Relaxed structures: Ti2Nb3N5

Biaxial strain was applied to Ti2Nb3N5 in the (11-20) plane. Positive strain is tensile. Indices refer to the conventional cell of the ordered crystal (R-3m). On the cubic axes of the simpler crystal in which Ti and Nb aren't told apart, (11-20) is of the type {110}. The atoms and the rest of the lattice relaxed, so that the only stress is the imposed one.

Ti2Nb3N5 (R-3m), -1% biaxial strain in the (11-20) plane, relaxed in PBE:
{"group": "C2/m", "cell": {"a": 5.25, "b": 3.086, "c": 12.7, "beta": 97.92}, "sites": [["N", "2d", 0, 0.5, 0.5], ["N", "4i", 0.0983, 0, 0.2915], ["N", "4i", 0.2013, 0.5, 0.1051], ["Nb", "2a", 0, 0, 0], ["Nb", "4i", 0.2007, 0, 0.605], ["Ti", "4i", 0.0998, 0.5, 0.8006]]}

Ti2Nb3N5 (R-3m), -0.5% biaxial strain in the (11-20) plane, relaxed in PBE:
{"group": "C2/m", "cell": {"a": 5.277, "b": 3.074, "c": 12.764, "beta": 97.92}, "sites": [["N", "2d", 0, 0.5, 0.5], ["N", "4i", 0.0978, 0, 0.2914], ["N", "4i", 0.2015, 0.5, 0.1052], ["Nb", "2a", 0, 0, 0], ["Nb", "4i", 0.2012, 0, 0.605], ["Ti", "4i", 0.1, 0.5, 0.8006]]}

Ti2Nb3N5 (R-3m), +0.5% biaxial strain in the (11-20) plane, relaxed in PBE:
{"group": "C2/m", "cell": {"a": 5.33, "b": 3.05, "c": 12.892, "beta": 97.92}, "sites": [["N", "2d", 0, 0.5, 0.5], ["N", "4i", 0.0965, 0, 0.2913], ["N", "4i", 0.202, 0.5, 0.1052], ["Nb", "2a", 0, 0, 0], ["Nb", "4i", 0.2023, 0, 0.6052], ["Ti", "4i", 0.1004, 0.5, 0.8005]]}

Ti2Nb3N5 (R-3m), +1% biaxial strain in the (11-20) plane, relaxed in PBE:
{"group": "C2/m", "cell": {"a": 5.356, "b": 3.038, "c": 12.957, "beta": 97.92}, "sites": [["N", "2d", 0, 0.5, 0.5], ["N", "4i", 0.0957, 0, 0.2913], ["N", "4i", 0.2023, 0.5, 0.1052], ["Nb", "2a", 0, 0, 0], ["Nb", "4i", 0.2029, 0, 0.6052], ["Ti", "4i", 0.1007, 0.5, 0.8005]]}

Ti2Nb3N5 (R-3m), +1% biaxial strain in the (11-20) plane, other dimensions held, relaxed in PBE:
{"group": "C2/m", "cell": {"a": 5.356, "b": 3.062, "c": 12.957, "beta": 97.92}, "sites": [["N", "2d", 0, 0.5, 0.5], ["N", "4i", 0.0964, 0, 0.2915], ["N", "4i", 0.202, 0.5, 0.1051], ["Nb", "2a", 0, 0, 0], ["Nb", "4i", 0.2024, 0, 0.6052], ["Ti", "4i", 0.1004, 0.5, 0.8004]]}
